Computed properties of CaGeTe2 (Pm)

CaGeTe2 was modelled from CaGeSe2 (Pm) by replacing Se by Te.

Method
Structure relaxed by PBEsol in the program Quantum ESPRESSO. Also run on that structure: G0W0@HSE06 (VASP). Relaxed separately: the machine-learned potential MACE-MPA-0 and r2SCAN (VASP).

Computing times, on virtual CPUs of a shared Intel Xeon server
Method | k-points | One run
PBEsol (Quantum ESPRESSO) | 7×8×5 | 2.9 min on 1 CPU
r2SCAN (VASP) | 7×8×5 | not given
SCAN+rVV10 (VASP) | 7×8×5 | not given
DD-PBE0 (VASP) | 4×4×3 | not given
HSE06 (VASP) | 4×4×3 | not given
G0W0@HSE06 (VASP) | 4×4×3 | not given
evGW0@PBEsol (VASP) | 4×4×3 | not given
MACE-MPA-0 | n/a | under 1 s on 1 CPU
One run is the wall time to compute the 4-atom cell from scratch, at fixed geometry with those k-points, plus any analysis of its bands, orbitals and charges, which differs between methods. One run of DD-PBE0 (VASP) leaves out the run for its permittivity.

The G0W0@HSE06 k-mesh misses a band edge, which was reached by a step of 0.11 eV along the PBEsol bands. Spin-orbit coupling is left out of the properties listed below, though the crystal holds Te.

Structure
The crystal is monoclinic (Pm). Its primitive cell in extended XYZ format, in Å:
4
Lattice="4.4118 0 -0.0238 0 4.2983 0 -0.151 0 6.1903" pbc="T T T"
Ca 4.36 0 0.007
Ge 2.396 2.149 2.867
Te 4.268 0 3.084
Te 2.167 2.149 0.047

Ca has 6 Te at 3.07 to 3.11 Å; Ge has 6 Te at 2.83 to 3.39 Å.

Properties
Property | PBEsol | G0W0@HSE06 | MACE-MPA-0 | r2SCAN
Band gap (eV) | 0.89 | 1.37 | n/a | 1.12
Formation energy (eV/atom) | −0.837 | n/a | −0.872 | −0.950
Volume per atom (Å³) | 29.34 | n/a | 31.47 | 31.26
Bulk modulus (GPa) | 36 | n/a | 32 | n/a
Harmonic-mean hole mass (m_e) | n/a | n/a | n/a | 0.48
Shear modulus (GPa) | 19 | n/a | 18 | n/a

In PBEsol the gap is indirect; the valence edge is mainly Te p and Ge s; the conduction edge is mainly Ge p. The self-consistent evGW0@PBEsol in the program VASP gives a band gap of 1.27 eV.

Stability
At 0 K, PBEsol finds no imaginary vibration at the zone centre.